Relaxed structures: SrAgAs

In SrAgAs, every Sr atom was replaced by Ca or Ba. Each began in the structure of SrAgAs, and the atoms and the lattice relaxed within its symmetry.

SrAgAs (P63/mmc), relaxed in PBE (CP2K):
{"group": "P6_3/mmc", "cell": {"a": 4.575, "c": 8.532}, "sites": [["Ag", "2d", "1/3", "2/3", 0.75], ["As", "2c", "1/3", "2/3", 0.25], ["Sr", "2a", 0, 0, 0]]}

BaAgAs (P63/mmc), relaxed in PBE+D3(BJ) (VASP):
{"group": "P6_3/mmc", "cell": {"a": 4.602, "c": 8.825}, "sites": [["Ag", "2d", "1/3", "2/3", 0.75], ["As", "2c", "1/3", "2/3", 0.25], ["Ba", "2a", 0, 0, 0]]}

BaAgAs (P63/mmc), relaxed in PBE (CP2K):
{"group": "P6_3/mmc", "cell": {"a": 4.675, "c": 9.158}, "sites": [["Ag", "2d", "1/3", "2/3", 0.75], ["As", "2c", "1/3", "2/3", 0.25], ["Ba", "2a", 0, 0, 0]]}

CaAgAs (P63/mmc), held on the lattice of SrAgAs, relaxed in r2SCAN (our DFT code):
{"group": "P6_3/mmc", "cell": {"a": 4.538, "c": 8.377}, "sites": [["Ag", "2d", "1/3", "2/3", 0.75], ["As", "2c", "1/3", "2/3", 0.25], ["Ca", "2a", 0, 0, 0]]}

CaAgAs (P63/mmc), held on the lattice of SrAgAs, relaxed in PBE (CP2K):
{"group": "P6_3/mmc", "cell": {"a": 4.576, "c": 8.525}, "sites": [["Ag", "2d", "1/3", "2/3", 0.75], ["As", "2c", "1/3", "2/3", 0.25], ["Ca", "2a", 0, 0, 0]]}
